Pd4Si3Ge (Pm)

This crystal was derived from PdSi (Pnma) by replacing 25% of the Si by Ge in an ordered pattern.

We optimised the atoms and lattice with plane-wave PBEsol in VASP, keeping the symmetry. For comparison we relaxed it with the machine-learned potential PET-MAD-S 1.6.

Computing times, on virtual CPUs of a shared server
Method | k-points | One run
PBEsol (VASP) | 7×11×6 | 4.7 min on 1 CPU
MS2 (VASP) | 7×11×6 | 6.1 min on 2 CPUs
PET-MAD-S 1.6 | n/a | under 1 s on 1 CPU
One run is the wall time to compute the 8-atom cell from scratch, at fixed geometry with those k-points, plus any analysis of its bands, orbitals and charges, which differs between methods.

The density of states is a broadened average over interpolated bands, and can be 20% or more from the value at the Fermi level itself.

The crystal is monoclinic (Pm). Its primitive cell in POSCAR format:
Pd4Si3Ge
1.0
5.5909 0 -0.001
0 3.4772 0
-0.0011 0 6.1171
Ge Si Pd
1 3 4
Direct
0.6773 0.25 0.077
0.3197 0.75 0.9218
0.1782 0.25 0.4251
0.8208 0.75 0.574
0.5032 0.25 0.6871
0.4895 0.75 0.3178
0.0088 0.25 0.8041
0.0025 0.75 0.1931

Property | Method and value
Formation energy (eV/atom) | PBEsol gives −0.591, PET-MAD-S 1.6 gives −0.475
Volume per atom (Å³) | PBEsol gives 14.86, PET-MAD-S 1.6 gives 15.12
Bulk modulus (GPa) | PET-MAD-S 1.6 gives 140
Density of states within 0.4 eV of E_F (states/eV per atom) | PBEsol gives 0.27

It has no band gap in PBEsol.

At 0 K, PET-MAD-S 1.6 finds no imaginary vibration in a supercell of 16 atoms. Its PBEsol energy of mixing from PdSi and PdGe in the Pnma structure is +5 meV/atom.